Relaxed structures: VO2

The amount of Cr in VO2 was varied, by putting it in place of one V atom in cells of 24 and 12 atoms. In each cell the atoms and the lattice relaxed.

Cr substituting for V in VO2 (P42/mnm), 12.5% Cr, spin-polarized, relaxed in r2SCAN (VASP) (doubtful):
{"group": "Immm", "cell": {"a": 6.403, "b": 6.424, "c": 11.378}, "sites": [["Cr", "2a", 0, 0, 0], ["O", "4g", 0, 0.3028, 0], ["O", "4h", 0, 0.3015, 0.5], ["O", "8l", 0, 0.3013, 0.2496], ["O", "8m", 0.1989, 0, 0.375], ["O", "8m", 0.2003, 0, 0.1301], ["V", "2c", 0, 0, 0.5], ["V", "4i", 0, 0, 0.2477], ["V", "4j", 0, 0.5, 0.1238], ["V", "4j", 0, 0.5, 0.3747]]}

Cr substituting for V in VO2 (P42/mnm), 25% Cr, spin-polarized, relaxed in PBE (Quantum ESPRESSO):
{"group": "Immm", "cell": {"a": 5.711, "b": 6.443, "c": 6.473}, "sites": [["Cr", "2a", 0, 0, 0], ["O", "4i", 0, 0, 0.2992], ["O", "4j", 0, 0.5, 0.194], ["O", "8n", 0.2415, 0.3013, 0.5], ["V", "2b", 0, 0.5, 0.5], ["V", "4f", 0.2441, 0, 0.5]]}

Cr substituting for V in VO2 (P42/mnm), 25% Cr, spin-polarized, relaxed in r2SCAN (VASP):
{"group": "Immm", "cell": {"a": 5.707, "b": 6.378, "c": 6.422}, "sites": [["Cr", "2a", 0, 0, 0], ["O", "4i", 0, 0, 0.2997], ["O", "4j", 0, 0.5, 0.1935], ["O", "8n", 0.2393, 0.3005, 0.5], ["V", "2b", 0, 0.5, 0.5], ["V", "4f", 0.2424, 0, 0.5]]}
